Fe2TeO6 (P42/mnm)

The starting structure is Materials Project mp-21437.

VASP relaxed the atoms and the lattice in PBE+U, with PBE PAW potentials (O, Fe_pv, Te), a 520 eV cutoff, Gaussian smearing of 0.05 eV, U = 5.3 eV on Fe d and 5×5×3 k-points along the computed cell's own vectors. r2SCAN was run once at that geometry, with no U, from the same starting spins. The spins are collinear and spin–orbit coupling is left out, so no moment has an orbital part. An atom's moment is the part within a sphere round it, so the atoms' moments needn't add up to the cell's. In a test, such moments on V to Ni lay typically 0.2 to 0.4 μB from measured ordered moments. In a test, a search of spin orders like the one below ended with antiparallel spins for three in four known antiferromagnets, and with parallel ones for seven in eight ferromagnets.

Computing times, on virtual CPUs of a shared Intel Xeon server
Method | k-points | Work | Runs | Total CPU time
PBE+U (VASP) | 5×5×3 | 1 cell of 18 atoms, relaxed | 6 | 30 min
r2SCAN (VASP) | 5×5×3 | 1 cell of 18 atoms, fixed geometry | 1 | 16 min
A total includes any relaxation, mostly from another method's geometry, and further runs for band edges, spin states, other properties or references, whose cells and meshes can differ.

The PBE+U formation energy is against the pure elements, each relaxed by the same method but with no U on Fe. It includes the fitted corrections of Wang et al. (2021) that the Materials Project uses: −0.687 eV for each O and −2.256 eV for each Fe. In a test on known compounds, such values lay typically 0.05 eV per atom from measured enthalpies, and over 0.18 in one case of ten. It doesn't show whether the crystal is stable against other compounds.

Net spin moment of the 18-atom cell: PBE+U gives 0.00 μB, r2SCAN gives 0.00 μB
Formation energy: PBE+U gives −1.647 eV/atom
Volume: PBE+U gives 11.16 Å³ per atom

In PBE+U the state given has antiparallel spins that cancel, and a gap at the computed k-points. Its spins started with sizes of 5 μB on Fe. The crystal was first relaxed from a start with parallel spins, and two other patterns of signs were then tried at that geometry. The lower lay 80 meV per atom of Fe below the first state, so it was relaxed in its turn and is the one given. The first had parallel spins, with a net moment of 20.00 μB for this cell. An order that wasn't tried may lie lower. The relaxation kept the symmetry of the atoms and their starting spins. Any distortions of under 0.02 Å were then averaged out.

The crystal is tetragonal (P42/mnm). Its 18-atom cell in extended XYZ format, in Å:
18
Lattice="4.6698 0 0 0 4.6698 0 0 0 9.2125" pbc="T T T"
O 0.896 0.896 6.094
O 3.774 3.774 6.094
O 0.896 0.896 3.119
O 3.231 1.439 1.487
O 1.439 3.231 1.487
O 1.439 3.231 7.725
O 3.726 3.726 0
O 3.279 1.391 4.606
O 1.391 3.279 4.606
O 3.231 1.439 7.725
O 3.774 3.774 3.119
O 0.944 0.944 0
Fe 2.335 2.335 3.086
Fe 0 0 7.692
Fe 2.335 2.335 6.127
Fe 0 0 1.521
Te 2.335 2.335 0
Te 0 0 4.606

Spin moments in μB, in the same order of atoms:
PBE+U: 0.02 0.02 −0.02 0.02 0.02 −0.02 0.00 0.00 0.00 −0.02 −0.02 0.00 4.30 4.30 −4.30 −4.30 0.00 0.00
r2SCAN: 0.02 0.02 −0.02 0.02 0.02 −0.02 0.00 0.00 0.00 −0.02 −0.02 0.00 4.11 4.11 −4.11 −4.11 0.00 0.00

The measured lattice constant a is 4.601 Å (Kunnmann et al., 1968; the middle of 3 reports), while PBE+U gives 4.670 Å. The measured lattice constant c is 9.087 Å (Kunnmann et al., 1968; the middle of 3 reports), while PBE+U gives 9.212 Å. The measured magnetic order is antiferromagnetic at 3 K (Pal et al., 2021; one of 2 reports). The measured ordered moment of Fe is 4.19 μB at 4 K (quoted by Singh Mudher et al., 2004; one of 2 reports; it includes the orbital moment), while PBE+U gives 4.30 μB.